Relaxed structures: Y3Se2S2

Films of Y3Se2S2 with (001) faces were cut to different thicknesses. Each has the bulk's composition, and bare surfaces. Indices refer to the conventional cell of the ordered crystal (C2/m). The in-plane lattice was held at the bulk's, and all atoms relaxed.

Y3Se2S2 (C2/m), relaxed in r2SCAN (VASP):
{"group": "C2/m", "cell": {"a": 13.044, "b": 3.961, "c": 7.015, "beta": 99.75}, "sites": [["S", "4i", 0.1278, 0.5, 0.8918], ["Se", "4i", 0.1246, 0, 0.3708], ["Y", "2a", 0, 0, 0], ["Y", "4i", 0.2419, 0, 0.7472]]}

Y3Se2S2 (C2/m), relaxed in PBEsol (Quantum ESPRESSO):
{"group": "C2/m", "cell": {"a": 12.861, "b": 3.905, "c": 6.904, "beta": 99.51}, "sites": [["S", "4i", 0.1272, 0.5, 0.8884], ["Se", "4i", 0.1216, 0, 0.3746], ["Y", "2a", 0, 0, 0], ["Y", "4i", 0.2442, 0, 0.7481]]}

The (001) surface of Y3Se2S2 (C2/m), 6.8 Å film, relaxed in r2SCAN (VASP):
7
Lattice="3.9609 0 0 -1.9804 6.5227 0 0 0 18.1038" pbc="T T F"
Se 0 2.412 6.494
Y 1.98 4.075 7.441
S 0 5.89 8.204
Y 0 1.159 9.052
S 1.98 2.951 9.9
Y 0 4.766 10.662
Se 1.98 6.429 11.609

The (001) surface of Y3Se2S2 (C2/m), 6.8 Å film, relaxed in PBEsol (Quantum ESPRESSO):
7
Lattice="3.9047 0 0 -1.9524 6.4307 0 0 0 18.1038" pbc="T T F"
Se 0 2.351 6.508
Y 1.952 4.013 7.466
S 0 5.812 8.198
Y 0 1.143 9.052
S 1.952 2.904 9.906
Y 0 4.704 10.637
Se 1.952 6.366 11.595

The (001) surface of Y3Se2S2 (C2/m), 13.6 Å film, relaxed in r2SCAN (VASP):
14
Lattice="3.9609 0 0 -1.9804 6.5227 0 0 0 24.917" pbc="T T F"
Se 0 2.398 6.441
Y 1.98 4.064 7.412
S 0 5.827 8.219
Y 0 1.111 8.963
S 1.98 2.893 9.812
Y 0 4.594 10.779
Se 1.98 6.49 11.55
Se 0 3.511 13.367
Y 1.98 5.406 14.138
S 1.98 0.584 15.105
Y 0 2.366 15.954
S 1.98 4.174 16.698
Y 0 5.936 17.505
Se 0 1.08 18.476

The (001) surface of Y3Se2S2 (C2/m), 13.6 Å film, relaxed in PBEsol (Quantum ESPRESSO):
14
Lattice="3.9047 0 0 -1.9524 6.4307 0 0 0 24.917" pbc="T T F"
Se 0 2.35 6.508
Y 1.952 4.011 7.489
S 0 5.764 8.262
Y 0 1.107 9.02
S 1.952 2.861 9.871
Y 0 4.56 10.798
Se 0 0.014 11.589
Se 0 3.414 13.328
Y 1.952 5.299 14.119
S 1.952 0.567 15.046
Y 0 2.322 15.897
S 1.952 4.096 16.655
Y 0 5.848 17.428
Se 0 1.078 18.409

The (001) surface of Y3Se2S2 (C2/m), 20.4 Å film, relaxed in r2SCAN (VASP):
21
Lattice="3.9609 0 0 -1.9804 6.5227 0 0 0 31.7302" pbc="T T F"
Se 0 2.382 6.385
Y 1.98 4.046 7.357
S 0 5.811 8.164
Y 0 1.096 8.908
S 1.98 2.874 9.761
Y 0 4.58 10.717
Se 1.98 6.466 11.501
Se 0 3.501 13.306
Y 1.98 5.393 14.112
S 1.98 0.52 15.122
Y 0 2.318 15.865
S 1.98 4.117 16.608
Y 0 5.766 17.618
Se 0 1.136 18.424
Se 0 4.693 20.229
Y 0 0.056 21.014
S 1.98 1.763 21.97
Y 0 3.54 22.823
S 1.98 5.348 23.566
Y 1.98 0.591 24.374
Se 0 2.255 25.345

The (001) surface of Y3Se2S2 (C2/m), 20.4 Å film, relaxed in PBEsol (Quantum ESPRESSO):
21
Lattice="3.9047 0 0 -1.9524 6.4307 0 0 0 31.7302" pbc="T T F"
Se 0 2.32 6.492
Y 1.952 3.977 7.474
S 0 5.733 8.246
Y 0 1.076 9.003
S 1.952 2.828 9.861
Y 0 4.536 10.779
Se 1.952 6.412 11.58
Se 0 3.414 13.319
Y 1.952 5.295 14.142
S 1.952 0.517 15.11
Y 0 2.286 15.865
S 1.952 4.055 16.62
Y 0 5.707 17.588
Se 0 1.158 18.411
Se 0 4.59 20.15
Y 0 0.036 20.951
S 1.952 1.744 21.869
Y 0 3.495 22.728
S 1.952 5.269 23.485
Y 1.952 0.594 24.256
Se 0 2.252 25.239
